Relaxed structures: Pb5CdSe3Te3

In Pb5CdSe3Te3, one Te atom in 6 (next to 1 Cd and 5 Pb) was replaced by Sb or Bi. All runs used one cell of 24 atoms, in which the atoms and the lattice relaxed.

Pb5CdSe3Te3 (P1), relaxed in r2SCAN (our DFT code):
24
Lattice="-0.0064 8.8605 -0.0027 -2.5786 4.4299 7.2674 8.9641 2.2065 7.2509" pbc="T T T"
Pb 1.372 2.216 1.833
Pb 1.368 6.646 1.831
Se 2.459 4.426 3.682
Se 2.456 8.856 3.681
Te -1.083 6.653 3.818
Te -1.086 11.083 3.816
Pb 3.694 2.207 5.364
Pb 3.691 6.637 5.363
Cd 0.183 4.426 5.57
Cd 0.18 8.856 5.568
Se 1.232 6.625 7.091
Se 1.229 11.056 7.089
Te -2.524 4.429 7.174
Te -2.527 8.859 7.173
Te 5.078 4.425 7.284
Te 5.074 8.856 7.283
Pb 2.46 8.87 9.128
Pb 2.457 13.301 9.127
Pb 6.409 6.634 9.173
Pb 6.406 11.065 9.171
Se 3.727 6.636 10.778
Se 3.724 11.066 10.777
Pb 5.033 8.861 12.59
Pb 5.03 13.291 12.589

Pb5CdSe3Te3 (P1), relaxed in HSE06 (our DFT code):
24
Lattice="-0.0049 8.8438 -0.0022 -2.5791 4.4216 7.2651 8.9448 2.2043 7.2401" pbc="T T T"
Pb 1.359 2.213 1.84
Pb 1.356 6.635 1.839
Se 2.459 4.419 3.664
Se 2.456 8.841 3.663
Te -1.083 6.64 3.814
Te -1.086 11.062 3.813
Pb 3.673 2.203 5.364
Pb 3.67 6.625 5.363
Cd 0.178 4.416 5.575
Cd 0.176 8.838 5.574
Se 1.223 6.61 7.073
Se 1.221 11.032 7.072
Te -2.529 4.42 7.167
Te -2.531 8.842 7.166
Te 5.068 4.419 7.272
Te 5.066 8.841 7.271
Pb 2.464 8.859 9.13
Pb 2.462 13.281 9.129
Pb 6.387 6.622 9.165
Pb 6.384 11.044 9.164
Se 3.724 6.623 10.76
Se 3.721 11.045 10.758
Pb 5.023 8.847 12.593
Pb 5.021 13.269 12.592

Pb5CdSe3Te3 (P1), relaxed in LDA (CP2K):
24
Lattice="-0.0081 8.6536 0.0004 -2.5145 4.3295 7.0544 8.7208 2.1555 7.0317" pbc="T T T"
Pb 1.343 2.164 1.766
Pb 1.339 6.491 1.766
Se 2.401 4.324 3.555
Se 2.397 8.651 3.555
Te -1.054 6.499 3.702
Te -1.058 10.825 3.702
Pb 3.622 2.156 5.189
Pb 3.618 6.483 5.189
Cd 0.167 4.325 5.418
Cd 0.163 8.652 5.418
Se 1.219 6.477 6.919
Se 1.215 10.804 6.92
Te -2.475 4.328 6.968
Te -2.479 8.655 6.968
Te 4.934 4.325 7.058
Te 4.93 8.652 7.059
Pb 6.227 6.479 8.904
Pb 2.366 8.663 8.856
Pb 6.223 10.806 8.904
Pb 2.362 12.99 8.857
Se 3.616 6.484 10.477
Se 3.612 10.811 10.477
Pb 4.871 8.656 12.2
Pb 4.866 12.983 12.201

Sb substituting for Te (next to 1 Cd and 5 Pb) in Pb5CdSe3Te3 (P1), 1 in 6, relaxed in r2SCAN (our DFT code):
24
Lattice="-0.0275 8.7828 -0.0179 -2.6028 4.3846 7.237 9.0175 2.1532 7.2281" pbc="T T T"
Pb 1.342 2.235 1.738
Pb 1.349 6.538 1.735
Se 2.46 4.381 3.668
Se 2.415 8.762 3.69
Te -1.162 11.034 3.793
Te -1.149 6.59 3.852
Pb 3.785 2.16 5.302
Pb 3.711 6.574 5.304
Cd 0.251 4.365 5.522
Cd 0.206 8.782 5.555
Se 1.181 6.516 7.093
Sb -2.508 8.77 7.056
Se 1.126 10.982 7.078
Te 5.09 4.388 7.327
Te 5.071 8.754 7.286
Pb 6.729 6.552 8.997
Pb 2.477 8.724 9.11
Pb 6.45 10.935 9.127
Pb 2.436 13.174 9.071
Se 3.615 6.561 10.766
Se 3.651 10.93 10.769
Pb 5.054 8.765 12.566
Pb 5.06 13.078 12.551
Te 6.387 6.53 14.417

Sb substituting for Te (next to 1 Cd and 5 Pb) in Pb5CdSe3Te3 (P1), 1 in 6, relaxed in PBEsol (our DFT code):
24
Lattice="-0.0291 8.6775 -0.0111 -2.5511 4.338 7.1363 8.8804 2.1307 7.1425" pbc="T T T"
Pb 1.304 2.216 1.728
Pb 1.308 6.455 1.731
Se 2.416 4.326 3.629
Se 2.381 8.661 3.621
Te -1.093 6.516 3.807
Te -1.117 10.889 3.763
Pb 3.732 2.138 5.241
Pb 3.66 6.499 5.249
Cd 0.199 4.318 5.498
Cd 0.189 8.684 5.495
Sb -2.453 8.673 6.943
Se 1.198 6.456 7.009
Se 1.17 10.847 7.001
Te 5.025 4.332 7.215
Te 5.003 8.654 7.194
Pb 6.591 6.482 8.923
Pb 2.4 8.626 8.98
Pb 6.349 10.81 9.042
Pb 2.378 13.018 8.957
Se 3.637 6.484 10.605
Se 3.635 10.808 10.61
Pb 4.963 8.665 12.389
Pb 4.954 12.944 12.374
Te 6.341 6.46 14.2

Sb substituting for Te (next to 1 Cd and 5 Pb) in Pb5CdSe3Te3 (P1), 1 in 6, relaxed in HSE06 (our DFT code):
24
Lattice="0.0104 8.758 0.0136 -2.595 4.387 7.2488 9.0081 2.2119 7.2115" pbc="T T T"
Pb 1.365 6.531 1.728
Pb 1.347 2.223 1.754
Se 2.489 4.385 3.666
Se 2.455 8.767 3.702
Te -1.118 6.533 3.882
Te -1.141 10.966 3.861
Pb 3.786 2.192 5.289
Pb 3.743 6.586 5.318
Cd 0.295 4.383 5.502
Cd 0.257 8.775 5.568
Se 1.178 6.549 7.11
Sb -2.492 8.764 7.081
Se 1.149 10.999 7.097
Te 8.942 2.212 7.181
Te 5.092 4.4 7.323
Te 5.098 8.76 7.32
Pb 6.74 6.599 8.989
Pb 2.497 8.763 9.119
Pb 2.487 13.192 9.102
Pb 6.484 10.967 9.152
Se 3.611 6.599 10.774
Se 3.655 10.961 10.803
Pb 5.08 8.826 12.572
Pb 5.074 13.14 12.585

Sb substituting for Te (next to 1 Cd and 5 Pb) in Pb5CdSe3Te3 (P1), 1 in 6, relaxed in LDA (CP2K):
24
Lattice="-0.0292 8.5722 -0.0042 -2.5223 4.2911 7.0404 8.7502 2.1098 7.0345" pbc="T T T"
Pb 1.294 2.189 1.698
Pb 1.304 6.374 1.7
Se 2.392 4.279 3.561
Se 2.355 8.563 3.56
Te -1.096 6.436 3.729
Te -1.117 10.754 3.698
Pb 3.687 2.112 5.15
Pb 3.606 6.424 5.162
Cd 0.193 4.269 5.417
Cd 0.169 8.584 5.437
Se 1.184 6.387 6.934
Sb -2.457 8.576 6.888
Se 1.16 10.719 6.931
Te 4.937 4.282 7.095
Te 4.918 8.552 7.081
Pb 6.464 6.4 8.792
Pb 2.375 8.532 8.869
Pb 6.24 10.68 8.897
Pb 2.35 12.874 8.851
Se 3.578 6.416 10.476
Se 3.57 10.689 10.478
Pb 4.896 8.585 12.227
Pb 4.885 12.788 12.215
Te 6.225 6.395 14.008

Bi substituting for Te (next to 1 Cd and 5 Pb) in Pb5CdSe3Te3 (P1), 1 in 6, relaxed in r2SCAN (our DFT code):
24
Lattice="-0.0292 8.8144 -0.0269 -2.6214 4.3935 7.237 9.045 2.152 7.2181" pbc="T T T"
Pb 1.351 2.228 1.757
Pb 1.351 6.577 1.765
Se 2.45 4.391 3.676
Se 2.426 8.788 3.688
Te -1.179 2.286 3.82
Te -1.202 6.614 3.866
Pb 3.804 2.17 5.313
Pb 3.743 6.576 5.306
Cd 0.261 4.37 5.514
Cd 0.32 8.792 5.514
Bi -2.456 8.797 6.962
Se 1.157 6.503 7.103
Se 1.104 11.016 7.099
Te 8.957 10.953 7.161
Te 5.098 4.408 7.342
Te 5.06 8.779 7.292
Pb 6.812 6.578 8.965
Pb 2.45 13.198 9.024
Pb 2.465 8.764 9.093
Pb 6.477 10.96 9.119
Se 3.584 6.576 10.761
Se 3.616 10.948 10.765
Pb 5.016 8.734 12.52
Pb 5.024 13.161 12.494

Bi substituting for Te (next to 1 Cd and 5 Pb) in Pb5CdSe3Te3 (P1), 1 in 6, relaxed in PBEsol (our DFT code):
24
Lattice="-0.0308 8.6999 -0.0183 -2.5581 4.3439 7.1339 8.9024 2.1288 7.142" pbc="T T T"
Pb 1.294 2.213 1.751
Pb 1.296 6.486 1.767
Se 2.417 8.679 3.616
Se 2.401 4.329 3.651
Te -1.126 6.539 3.821
Te -1.152 10.926 3.769
Pb 3.747 2.151 5.262
Pb 3.673 6.494 5.262
Cd 0.325 8.7 5.437
Cd 0.187 4.318 5.503
Bi -2.389 8.694 6.849
Se 1.191 6.446 7.016
Se 1.165 10.87 7.019
Te 5.048 4.346 7.23
Te 4.991 8.665 7.209
Pb 6.659 6.504 8.91
Pb 2.403 13.033 8.911
Pb 2.377 8.657 8.968
Pb 6.359 10.821 9.048
Se 3.626 6.497 10.59
Se 3.627 10.817 10.606
Pb 4.93 8.63 12.347
Pb 4.908 13.013 12.331
Te 6.344 6.457 14.209

Bi substituting for Te (next to 1 Cd and 5 Pb) in Pb5CdSe3Te3 (P1), 1 in 6, relaxed in HSE06 (our DFT code):
24
Lattice="0.0106 8.779 0.0235 -2.601 4.4055 7.2469 9.0465 2.2255 7.2129" pbc="T T T"
Pb 1.349 2.21 1.801
Pb 1.357 6.563 1.76
Se 2.496 4.399 3.684
Se 2.478 8.801 3.709
Te -1.145 6.537 3.884
Te -1.165 10.991 3.898
Pb 3.817 2.217 5.312
Pb 3.768 6.596 5.339
Cd 0.305 4.4 5.499
Cd 0.368 8.806 5.533
Bi -2.424 8.786 7.004
Se 1.175 6.565 7.123
Se 1.154 11.055 7.134
Te 8.967 11.01 7.22
Te 5.116 4.422 7.32
Te 5.107 8.779 7.344
Pb 2.506 4.439 9.047
Pb 6.815 6.63 8.991
Pb 2.493 8.809 9.117
Pb 6.512 11 9.173
Se 3.614 6.632 10.773
Se 3.646 10.997 10.809
Pb 5.067 8.815 12.529
Pb 5.049 13.232 12.583

Bi substituting for Te (next to 1 Cd and 5 Pb) in Pb5CdSe3Te3 (P1), 1 in 6, relaxed in LDA (CP2K):
24
Lattice="-0.0297 8.5924 -0.0066 -2.5258 4.2994 7.0421 8.7786 2.1125 7.0426" pbc="T T T"
Pb 1.296 2.183 1.724
Pb 1.305 6.405 1.729
Se 2.389 4.285 3.586
Se 2.386 8.58 3.565
Te -1.113 6.454 3.743
Te -1.139 10.786 3.708
Pb 3.705 2.123 5.167
Pb 3.625 6.427 5.179
Cd 0.189 4.275 5.424
Cd 0.27 8.597 5.385
Bi -2.413 8.596 6.834
Se 1.183 6.386 6.947
Se 1.16 10.742 6.946
Te 4.961 4.291 7.11
Te 4.92 8.57 7.101
Pb 6.51 6.423 8.799
Pb 2.377 12.893 8.823
Pb 2.364 8.564 8.865
Pb 6.261 10.699 8.913
Se 3.577 6.43 10.47
Se 3.57 10.705 10.487
Pb 4.887 8.566 12.204
Pb 4.863 12.856 12.197
Te 6.239 6.403 14.031
